Relaxed structures: BaSrZn2

One point defect at a time was put into BaSrZn2: Zn vacancy (site 2 of 2); Ba vacancy; Zn interstitial. The perfect cell has 28 atoms. Its lattice was held, and the atoms relaxed.

BaSrZn2 (R3m), relaxed in r2SCAN+SOC:
{"group": "R3m", "cell": {"a": 4.593, "c": 24.404}, "sites": [["Ba", "3a", 0, 0, 0.9988], ["Sr", "3a", 0, 0, 0.8292], ["Zn", "3a", 0, 0, 0.2429], ["Zn", "3a", 0, 0, 0.5761]]}

A neutral Zn vacancy (site 2 of 2) in BaSrZn2 (R3m), 28-atom cell, relaxed in r2SCAN:
{"group": "R3", "cell": {"a": 12.154, "c": 24.403}, "sites": [["Ba", "3a", 0, 0, 0.5731], ["Ba", "9b", 0.0457, 0.2329, 0.2414], ["Ba", "9b", 0.1457, 0.72, 0.5698], ["Sr", "3a", 0, 0, 0.743], ["Sr", "9b", 0.0437, 0.2316, 0.4072], ["Sr", "9b", 0.1485, 0.718, 0.7442], ["Zn", "3a", 0, 0, 0.9937], ["Zn", "9b", 0.0475, 0.2385, 0.6626], ["Zn", "9b", 0.0478, 0.2367, 0.9943], ["Zn", "9b", 0.1297, 0.7148, 0.9953], ["Zn", "9b", 0.1448, 0.7141, 0.3295]]}

A neutral Zn vacancy (site 2 of 2) in BaSrZn2 (R3m), 28-atom cell, relaxed in PBEsol:
{"group": "R3", "cell": {"a": 12.005, "c": 23.572}, "sites": [["Ba", "3a", 0, 0, 0.144], ["Ba", "9b", 0.046, 0.2333, 0.8115], ["Ba", "9b", 0.1443, 0.7185, 0.1411], ["Sr", "3a", 0, 0, 0.3157], ["Sr", "9b", 0.0441, 0.2319, 0.9802], ["Sr", "9b", 0.1469, 0.7165, 0.3162], ["Zn", "3a", 0, 0, 0.5649], ["Zn", "9b", 0.0473, 0.2373, 0.5655], ["Zn", "9b", 0.0475, 0.2387, 0.2339], ["Zn", "9b", 0.1337, 0.7145, 0.5665], ["Zn", "9b", 0.1449, 0.7147, 0.9007]]}

A neutral Zn vacancy (site 2 of 2) in BaSrZn2 (R3m), 28-atom cell, relaxed in r2SCAN+SOC:
{"group": "R3", "cell": {"a": 12.151, "c": 24.404}, "sites": [["Ba", "3a", 0, 0, 0.7127], ["Ba", "9b", 0.0534, 0.8124, 0.3825], ["Ba", "9b", 0.1462, 0.4337, 0.711], ["Sr", "3a", 0, 0, 0.5427], ["Sr", "9b", 0.0514, 0.8151, 0.2081], ["Sr", "9b", 0.1455, 0.435, 0.5452], ["Zn", "3a", 0, 0, 0.292], ["Zn", "9b", 0.0474, 0.8115, 0.6229], ["Zn", "9b", 0.0482, 0.7963, 0.9572], ["Zn", "9b", 0.1424, 0.4282, 0.2898], ["Zn", "9b", 0.1444, 0.43, 0.958]]}

A neutral Ba vacancy in BaSrZn2 (R3m), 28-atom cell, relaxed in r2SCAN:
{"group": "R3", "cell": {"a": 12.154, "c": 24.403}, "sites": [["Ba", "9b", 0.0536, 0.2447, 0.6681], ["Ba", "9b", 0.1406, 0.7201, 0.0013], ["Sr", "3a", 0, 0, 0.1732], ["Sr", "9b", 0.0471, 0.237, 0.8365], ["Sr", "9b", 0.1463, 0.7164, 0.1699], ["Zn", "3a", 0, 0, 0.4204], ["Zn", "3a", 0, 0, 0.7555], ["Zn", "9b", 0.0456, 0.2328, 0.0933], ["Zn", "9b", 0.0498, 0.2386, 0.4217], ["Zn", "9b", 0.1437, 0.7153, 0.4227], ["Zn", "9b", 0.1461, 0.7126, 0.7602]]}

A neutral Ba vacancy in BaSrZn2 (R3m), 28-atom cell, relaxed in PBEsol:
{"group": "R3", "cell": {"a": 12.005, "c": 23.572}, "sites": [["Ba", "9b", 0.0524, 0.2438, 0.6675], ["Ba", "9b", 0.141, 0.7185, 0.0006], ["Sr", "3a", 0, 0, 0.1737], ["Sr", "9b", 0.0471, 0.2362, 0.838], ["Sr", "9b", 0.1459, 0.7159, 0.1712], ["Zn", "3a", 0, 0, 0.4208], ["Zn", "3a", 0, 0, 0.7551], ["Zn", "9b", 0.0459, 0.2335, 0.0926], ["Zn", "9b", 0.0491, 0.2386, 0.4217], ["Zn", "9b", 0.1433, 0.7149, 0.4225], ["Zn", "9b", 0.1458, 0.7128, 0.7594]]}

A neutral Ba vacancy in BaSrZn2 (R3m), 28-atom cell, relaxed in r2SCAN+SOC:
{"group": "R3", "cell": {"a": 12.151, "c": 24.404}, "sites": [["Ba", "9b", 0.0535, 0.8073, 0.6654], ["Ba", "9b", 0.1421, 0.4219, 0.9986], ["Sr", "3a", 0, 0, 0.8267], ["Sr", "9b", 0.0497, 0.8129, 0.4967], ["Sr", "9b", 0.1434, 0.4296, 0.8302], ["Zn", "3a", 0, 0, 0.2445], ["Zn", "3a", 0, 0, 0.5796], ["Zn", "9b", 0.0459, 0.8127, 0.9065], ["Zn", "9b", 0.0487, 0.8104, 0.244], ["Zn", "9b", 0.1446, 0.4281, 0.245], ["Zn", "9b", 0.1461, 0.4338, 0.5733]]}

A neutral Zn interstitial in BaSrZn2 (R3m), 28-atom cell, relaxed in r2SCAN:
{"group": "R3", "cell": {"a": 12.154, "c": 24.403}, "sites": [["Ba", "3a", 0, 0, 0.712], ["Ba", "9b", 0.0418, 0.2316, 0.3789], ["Ba", "9b", 0.1496, 0.7142, 0.7201], ["Sr", "3a", 0, 0, 0.8826], ["Sr", "9b", 0.0473, 0.2395, 0.5512], ["Sr", "9b", 0.1264, 0.7197, 0.8881], ["Zn", "3a", 0, 0, 0.1579], ["Zn", "3a", 0, 0, 0.272], ["Zn", "3a", 0, 0, 0.4725], ["Zn", "9b", 0.0472, 0.2378, 0.8027], ["Zn", "9b", 0.048, 0.2359, 0.1445], ["Zn", "9b", 0.1426, 0.7125, 0.1385], ["Zn", "9b", 0.1459, 0.7181, 0.4676]]}

A neutral Zn interstitial in BaSrZn2 (R3m), 28-atom cell, relaxed in PBEsol:
{"group": "R3", "cell": {"a": 12.005, "c": 23.572}, "sites": [["Ba", "3a", 0, 0, 0.4252], ["Ba", "9b", 0.0423, 0.2326, 0.0927], ["Ba", "9b", 0.1507, 0.7137, 0.4337], ["Sr", "3a", 0, 0, 0.5974], ["Sr", "9b", 0.0485, 0.2399, 0.2668], ["Sr", "9b", 0.1252, 0.72, 0.6035], ["Zn", "3a", 0, 0, 0.1864], ["Zn", "3a", 0, 0, 0.8717], ["Zn", "3a", 0, 0, 0.9874], ["Zn", "9b", 0.0474, 0.2382, 0.5164], ["Zn", "9b", 0.0479, 0.2362, 0.8591], ["Zn", "9b", 0.143, 0.7132, 0.8527], ["Zn", "9b", 0.1453, 0.7174, 0.1811]]}

A neutral Zn interstitial in BaSrZn2 (R3m), 28-atom cell, relaxed in r2SCAN+SOC:
{"group": "R3", "cell": {"a": 12.151, "c": 24.404}, "sites": [["Ba", "3a", 0, 0, 0.1452], ["Ba", "9b", 0.0475, 0.8163, 0.8038], ["Ba", "9b", 0.1435, 0.435, 0.1449], ["Sr", "3a", 0, 0, 0.9744], ["Sr", "9b", 0.0531, 0.793, 0.6356], ["Sr", "9b", 0.141, 0.4272, 0.9726], ["Zn", "3a", 0, 0, 0.3846], ["Zn", "3a", 0, 0, 0.5851], ["Zn", "3a", 0, 0, 0.6993], ["Zn", "9b", 0.0458, 0.8093, 0.3853], ["Zn", "9b", 0.0514, 0.8125, 0.0562], ["Zn", "9b", 0.1427, 0.4288, 0.7211], ["Zn", "9b", 0.1455, 0.4308, 0.3795]]}
